Crystal record: V5CN4 (I4/m)

This crystal was built from Ti5CN4 (I4/m; itself made from TiN by substitution) by replacing Ti by V.

Quantum ESPRESSO relaxed the cell in PBE, with GBRV 1.5 ultrasoft PBE pseudopotentials, cutoffs of 45 Ry for the orbitals and 360 Ry for the density, and Gaussian smearing of 0.1 eV. A copy was also relaxed with the machine-learned potential PET-OMat-S.

Computing times, on virtual CPUs of a shared server
Method | k-points | One run
PBE (Quantum ESPRESSO) | 7×7×7 | 98 s on 4 CPUs
revTPSS (VASP) | 7×7×7 | not given
PET-OMat-S | n/a | under 1 s on 1 CPU
One run is the wall time to compute the 10-atom cell from scratch, at fixed geometry with those k-points, plus any analysis of its bands, orbitals and charges, which differs between methods.

The formation energy's elemental references include diamond-cubic C. The density of states is a broadened average over interpolated bands, and can be 20% or more from the value at the Fermi level itself.

The crystal is tetragonal (I4/m). Its primitive cell in JSON:
{"lattice_angstrom": [[-3.2663, 3.2663, 2.0579], [3.2663, -3.2663, 2.0579], [3.2663, 3.2663, -2.0579]], "species": ["C", "N", "N", "N", "N", "V", "V", "V", "V", "V"], "fractional": [[0.0, 0.0, 0.0], [0.5966, 0.1966, 0.7933], [0.1966, 0.4034, 0.6], [0.8034, 0.5966, 0.4], [0.4034, 0.8034, 0.2067], [0.7128, 0.8953, 0.6081], [0.2872, 0.1047, 0.3919], [0.8953, 0.2872, 0.1825], [0.5, 0.5, 0.0], [0.1047, 0.7128, 0.8175]]}

Method | Formation energy (eV/atom) | Volume per atom (Å³) | Bulk modulus (GPa) | Density of states at E_F (states/eV per atom)
PBE | −0.911 | 8.78 | n/a | 0.77
PET-OMat-S | −0.940 | 8.82 | 296 | n/a

It has no band gap in PBE, and the states at the Fermi level are mainly V d. The tight-binding model GFN1-xTB disagrees on the bulk modulus, giving 179 GPa.

At 0 K, PET-OMat-S finds no imaginary vibration in a supercell of 80 atoms.